Relaxed structures: CdS

In CdS, every S atom was replaced by Se or Te. Each began in the structure of CdS, and the atoms and the lattice relaxed within its symmetry.

CdS (R3m), relaxed in SCAN+rVV10 (VASP):
{"group": "R3m", "cell": {"a": 4.138, "c": 50.592}, "sites": [["Cd", "3a", 0, 0, 0.0001], ["Cd", "3a", 0, 0, 0.4666], ["Cd", "3a", 0, 0, 0.6], ["Cd", "3a", 0, 0, 0.7334], ["Cd", "3a", 0, 0, 0.8665], ["S", "3a", 0, 0, 0.4166], ["S", "3a", 0, 0, 0.5499], ["S", "3a", 0, 0, 0.6834], ["S", "3a", 0, 0, 0.8165], ["S", "3a", 0, 0, 0.95]]}

CdTe (R3m), relaxed in SCAN+rVV10 (VASP):
{"group": "R3m", "cell": {"a": 4.592, "c": 56.632}, "sites": [["Cd", "3a", 0, 0, 0.4663], ["Cd", "3a", 0, 0, 0.6], ["Cd", "3a", 0, 0, 0.7333], ["Cd", "3a", 0, 0, 0.8663], ["Cd", "3a", 0, 0, 0.9999], ["Te", "3a", 0, 0, 0.4166], ["Te", "3a", 0, 0, 0.5501], ["Te", "3a", 0, 0, 0.6836], ["Te", "3a", 0, 0, 0.8166], ["Te", "3a", 0, 0, 0.9502]]}

CdSe (R3m), held on the lattice of CdS, relaxed in SCAN+rVV10 (VASP):
{"group": "R3m", "cell": {"a": 4.137, "c": 50.596}, "sites": [["Cd", "3a", 0, 0, 0.1335], ["Cd", "3a", 0, 0, 0.2666], ["Cd", "3a", 0, 0, 0.4], ["Cd", "3a", 0, 0, 0.5335], ["Cd", "3a", 0, 0, 0.9999], ["Se", "3a", 0, 0, 0.05], ["Se", "3a", 0, 0, 0.1835], ["Se", "3a", 0, 0, 0.3166], ["Se", "3a", 0, 0, 0.4501], ["Se", "3a", 0, 0, 0.5835]]}
